Crystal record: Zr3TaAu8 (Immm)

Zr3TaAu8 was built from NbAu2 (P6/mmm) by replacing 25% of the Nb by Ta in an ordered pattern, then replacing Nb by Zr.

The DFT code relaxed the cell in r2SCAN, with the DFT code's soft PAW datasets, plane waves to 500 eV, Gaussian smearing of 0.1 eV. That geometry also served for the hybrid HSE06. A copy was also relaxed with PBEsol and the machine-learned potential SevenNet-0.

Computing times, on virtual CPUs of a shared AMD EPYC server
Method | k-points | One run
r2SCAN | 7×7×7 | 3.2 min on 1 CPU
PBEsol | 7×7×7 | 1.8 min on 1 CPU
HSE06 | 7×7×7 | 85 s on 16 CPUs
HISS | 7×7×7 | 88 s on 16 CPUs
SevenNet-0 | n/a | under 1 s on 1 CPU
One run is the wall time to compute the 12-atom cell from scratch, at fixed geometry with those k-points, plus any analysis of its bands, orbitals and charges, which differs between methods.

HSE06 tends to make a metal's bands too wide and its moments too large, so a GGA is often nearer to measurement. The density of states is a broadened average over interpolated bands, and can be 20% or more from the value at the Fermi level itself.

The crystal is orthorhombic (Immm). Its primitive cell in POSCAR format:
Zr3TaAu8
1.0
4.687 0 0
-2.3435 4.068 5.7021
-2.3435 -4.068 5.7021
Ta Zr Au
1 3 8
Direct
0 0 0
0.243 0.243 0.243
0.5 0.5 0.5
0.757 0.757 0.757
0.1249 0.4579 0.7918
0.3775 0.7115 0.0435
0.6225 0.9565 0.2885
0.8751 0.2082 0.5421
0.6225 0.2885 0.9565
0.8751 0.5421 0.2082
0.1249 0.7918 0.4579
0.3775 0.0435 0.7115

Property | r2SCAN | HSE06 | PBEsol | SevenNet-0
Formation energy (eV/atom) | −0.454 | n/a | −0.482 | −0.414
Volume per atom (Å³) | 18.12 | n/a | 17.65 | 18.83
Bulk modulus (GPa) | n/a | n/a | n/a | 160
Density of states within 0.4 eV of E_F (states/eV per atom) | 0.43 | 0.36 | 0.43 | n/a

It has no band gap in r2SCAN. It has none in HSE06 or HISS either.

At 0 K, SevenNet-0 finds no imaginary vibration in a supercell of 24 atoms.